Computed properties of Ga3AlSb2As2 (Cm)

Ga3AlSb2As2 was derived from Ga3AlP2As2 (Cm; itself made from GaP by substitution) by replacing P by Sb.

Method
Structure relaxed by PBE in the program VASP. Relaxed separately: the machine-learned potential PET-MAD-S 1.6.

Computing times, on virtual CPUs of a shared server
Method | k-points | One run
PBE (VASP) | 7×7×4 | not given
r2SCAN (GPAW) | 7×7×4 | 3.9 min on 6 CPUs
PET-MAD-S 1.6 | n/a | under 1 s on 1 CPU
One run is the wall time to compute the 8-atom cell from scratch, at fixed geometry with those k-points, plus any analysis of its bands, orbitals and charges, which differs between methods.

Structure
The crystal is monoclinic (Cm). Its primitive cell in POSCAR format:
Ga3AlSb2As2
1.0
7.0325 -2.1225 -0.0024
7.0325 2.1225 -0.0024
-1.2811 0 7.2324
Al Sb Ga As
1 2 3 2
Direct
0.7587 0.7587 0.2523
0.6873 0.6873 0.5622
0.187 0.187 0.0628
0.9927 0.9927 0.9969
0.4932 0.4932 0.4983
0.2567 0.2567 0.7528
0.9378 0.9378 0.3126
0.4366 0.4366 0.8122

Al has 1 As at 2.48 and 3 Sb at 2.64 Å.

Properties
Property | Method and value
Formation energy (eV/atom) | PBE gives −0.228, PET-MAD-S 1.6 gives −0.317
Volume per atom (Å³) | PBE gives 26.99, PET-MAD-S 1.6 gives 25.99
Bulk modulus (GPa) | PBE gives 51, PET-MAD-S 1.6 gives 56
Shear modulus (GPa) | PBE gives 31, PET-MAD-S 1.6 gives 33
Highest TO phonon at Γ (cm⁻¹) | PBE gives 339, PET-MAD-S 1.6 gives 355

It has no band gap in PBE.

Stability
At 0 K, PBE finds no imaginary vibration at the zone centre.